Relaxed structures: Ga4N3P

One point defect at a time was put into Ga4N3P: N vacancy (site 2 of 2); P-on-N antisite (site 2 of 2). The perfect cell has 32 atoms. Its lattice was held, and the atoms relaxed.

A neutral N vacancy (site 2 of 2) in Ga4N3P (I-42m), 32-atom cell, spin-polarized, relaxed in r2SCAN (VASP):
{"group": "I-4m2", "cell": {"a": 6.738, "c": 18.802}, "sites": [["Ga", "8i", 0, 0.2066, 0.926], ["Ga", "8i", 0, 0.2262, 0.4339], ["Ga", "8i", 0, 0.2736, 0.6831], ["Ga", "8i", 0, 0.2793, 0.1828], ["N", "2b", 0, 0, 0.5], ["N", "2c", 0, 0.5, 0.25], ["N", "2d", 0, 0.5, 0.75], ["N", "16j", 0.2436, 0.2492, 0.3736], ["P", "4e", 0, 0, 0.2482], ["P", "4f", 0, 0.5, 0.505]]}

A neutral N vacancy (site 2 of 2) in Ga4N3P (I-42m), 32-atom cell, spin-polarized, relaxed in PBEsol (VASP):
{"group": "I-4m2", "cell": {"a": 6.728, "c": 18.723}, "sites": [["Ga", "8i", 0, 0.2054, 0.426], ["Ga", "8i", 0, 0.2258, 0.934], ["Ga", "8i", 0, 0.274, 0.1829], ["Ga", "8i", 0, 0.2802, 0.6825], ["N", "2a", 0, 0, 0], ["N", "2c", 0, 0.5, 0.25], ["N", "2d", 0, 0.5, 0.75], ["N", "16j", 0.2433, 0.2491, 0.8738], ["P", "4e", 0, 0, 0.2521], ["P", "4f", 0, 0.5, 0.0054]]}

A neutral P-on-N antisite (site 2 of 2) in Ga4N3P (I-42m), 32-atom cell, relaxed in r2SCAN (VASP):
{"group": "I-4m2", "cell": {"a": 6.738, "c": 18.802}, "sites": [["Ga", "8i", 0, 0.2219, 0.433], ["Ga", "8i", 0, 0.2479, 0.9224], ["Ga", "8i", 0, 0.2677, 0.6867], ["Ga", "8i", 0, 0.2811, 0.1812], ["N", "2b", 0, 0, 0.5], ["N", "2c", 0, 0.5, 0.25], ["N", "2d", 0, 0.5, 0.75], ["N", "16j", 0.2416, 0.2429, 0.3719], ["P", "2a", 0, 0, 0], ["P", "4e", 0, 0, 0.2436], ["P", "4f", 0, 0.5, 0.5002]]}

A neutral P-on-N antisite (site 2 of 2) in Ga4N3P (I-42m), 32-atom cell, relaxed in PBEsol (VASP):
{"group": "I-4m2", "cell": {"a": 6.728, "c": 18.723}, "sites": [["Ga", "8i", 0, 0.221, 0.4328], ["Ga", "8i", 0, 0.2479, 0.9218], ["Ga", "8i", 0, 0.2679, 0.6869], ["Ga", "8i", 0, 0.2822, 0.1809], ["N", "2b", 0, 0, 0.5], ["N", "2c", 0, 0.5, 0.25], ["N", "2d", 0, 0.5, 0.75], ["N", "16j", 0.2412, 0.2426, 0.3718], ["P", "2a", 0, 0, 0], ["P", "4e", 0, 0, 0.243], ["P", "4f", 0, 0.5, 0.5]]}
